Crystal record: MnPdPt4 (C2/m)

MnPdPt4 was derived from MnPt5 (C2/m) by replacing 20% of the Pt by Pd in an ordered pattern.

We optimised the atoms and lattice with plane-wave r2SCAN, keeping the symmetry. For comparison we relaxed it with the hybrid HSE06 and PBEsol.

Computing times, on virtual CPUs of a shared AMD EPYC server
Method | k-points | One run
r2SCAN | 9×9×8 | 2 min on 2 CPUs
PBEsol | 9×9×8 | 2.1 min on 1 CPU
r2SCAN+rVV10 | 9×9×8 | 48 s on 2 CPUs
HSE06 | 7×7×7 | 88 s on 8 CPUs
PBEsol+DMFT (w2dynamics) | 8×8×8 | not given
One run is the wall time to compute the 6-atom cell from scratch, at fixed geometry with those k-points, plus any analysis of its bands, orbitals and charges, which differs between methods. DMFT's k-points and times are for primitive cells, which can have fewer atoms, and one run covers its bands and all the iterations of its loop.

r2SCAN tends to overstate a metal's moments. The formation energy's elemental references include antiferromagnetic fcc Mn. HSE06 tends to make a metal's bands too wide and its moments too large, so a GGA is often nearer to measurement. The density of states is a broadened average over interpolated bands, and can be 20% or more from the value at the Fermi level itself. Bulk MnPdPt4 was computed with parallel spins. At its relaxed geometry under PBEsol, the lower of two antiparallel starts ends about 70 meV per magnetic atom lower, so the moment, gap and stability given are not the ground state's.

The crystal is monoclinic (C2/m). Its primitive cell in POSCAR format:
MnPdPt4
1.0
2.3969 -4.1984 -0.0176
2.3969 4.1984 -0.0176
-1.6087 0 4.5128
Mn Pd Pt
1 1 4
Direct
0 0 0
0.5 0.5 0.5
0.6652 0.3348 0
0.3348 0.6652 0
0.8339 0.1661 0.5
0.1661 0.8339 0.5

Property | r2SCAN | HSE06 | PBEsol
Formation energy (eV/atom) | −0.299 | n/a | −0.162
Spin moment per atom (μB) | 0.80 | 1.03 | 0.68
Volume per atom (Å³) | 15.10 | n/a | 14.65
Bulk modulus (GPa) | 221 | n/a | 239
Density of states within 0.4 eV of E_F (states/eV per atom) | 1.03 | 0.63 | 1.16

It has no band gap in r2SCAN, and the states at the Fermi level are mainly Pt d. It has none in HSE06 either. The machine-learned potential PET-OMat-S disagrees on the bulk modulus, giving 146 GPa. Dynamical mean-field theory (PBEsol+DMFT in w2dynamics; U = 6 eV and J = 0.76 eV on Mn d; U = 5.1 eV and J = 0.7 eV on Pd d) describes the paramagnet at 600 K. Such results depend on U and J. The paramagnet is a metal whose carriers scatter off the localised d electrons of Mn, so no mass enhancement is given. It has unscreened d moments of up to 4.0 μB.

At 0 K, PBEsol finds no imaginary vibration at the zone centre.